Relaxed structures: AuTlAsCl

Hydrostatic pressure was applied to AuTlAsCl. The atoms and the lattice relaxed at each pressure.

AuTlAsCl (P3m1), at 1 GPa, relaxed in rev-vdW-DF2 (VASP):
{"group": "P3m1", "cell": {"a": 4.269, "c": 7.554}, "sites": [["As", "1a", 0, 0, 0.9329], ["Au", "1c", "2/3", "1/3", 0.926], ["Cl", "1c", "2/3", "1/3", 0.3491], ["Tl", "1a", 0, 0, 0.5437]]}

AuTlAsCl (P3m1), at 2 GPa, relaxed in rev-vdW-DF2 (VASP):
{"group": "P3m1", "cell": {"a": 4.257, "c": 7.318}, "sites": [["As", "1a", 0, 0, 0.9381], ["Au", "1c", "2/3", "1/3", 0.9233], ["Cl", "1c", "2/3", "1/3", 0.3459], ["Tl", "1a", 0, 0, 0.5445]]}

AuTlAsCl (P3m1), at 3 GPa, relaxed in rev-vdW-DF2 (VASP):
{"group": "P3m1", "cell": {"a": 4.246, "c": 7.092}, "sites": [["As", "1a", 0, 0, 0.9463], ["Au", "1c", "2/3", "1/3", 0.9173], ["Cl", "1c", "2/3", "1/3", 0.3425], ["Tl", "1a", 0, 0, 0.5456]]}

AuTlAsCl (P3m1), at 4 GPa, relaxed in rev-vdW-DF2 (VASP):
{"group": "P3m1", "cell": {"a": 4.224, "c": 6.937}, "sites": [["As", "1a", 0, 0, 0.9557], ["Au", "1c", "2/3", "1/3", 0.9086], ["Cl", "1c", "2/3", "1/3", 0.3402], ["Tl", "1a", 0, 0, 0.5472]]}
